Crystal record: Ag3Au3GaSb (R3m)

This crystal was built from Ag3Cu3GaSb (R3m; itself made from Cu3Sn by substitution) by replacing Cu by Au.

How was it computed?
The geometry is from PBE (VASP, 500 eV cutoff) under symmetry constraints. Values from the machine-learned potential PET-OMat-S follow a separate relaxation.

Computing times, on virtual CPUs of a shared server
Method | k-points | One run
PBE (VASP) | 10×10×10 | 2.7 min on 4 CPUs
LAK (VASP) | 10×10×10 | 6.1 min on 12 CPUs
PET-OMat-S | n/a | under 1 s on 1 CPU
One run is the wall time to compute the 8-atom cell from scratch, at fixed geometry with those k-points, plus any analysis of its bands, orbitals and charges, which differs between methods.

A machine-learned potential finds that this structure, once disturbed, distorts and gains at least 66 meV per atom. The density of states is a broadened average over interpolated bands, and can be 20% or more from the value at the Fermi level itself.

Where are the atoms?
The crystal is trigonal (R3m). Its primitive cell in POSCAR format:
Ag3Au3GaSb
1.0
-2.3636 4.0939 0
2.3636 4.0939 0
-2.3636 -1.3646 -7.8383
Au Ga Ag Sb
3 1 3 1
Direct
0.2516 0.4968 0.2451
0.7509 0.4982 0.7473
0.131 0.738 0.607
0.4967 0.0066 0.5099
0.8734 0.2532 0.3798
0.6164 0.7673 0.1509
0.3787 0.2427 0.864
0.0014 0.9973 0.9959

What does the calculation predict?
Method | Formation energy (eV/atom) | Volume per atom (Å³) | Density of states at E_F (states/eV per atom)
PBE | 0.017 | 18.96 | 0.28
PET-OMat-S | 0.014 | 18.99 | n/a

It has no band gap in PBE.

What is known of its stability?
At 0 K, PET-OMat-S finds it unstable against strain.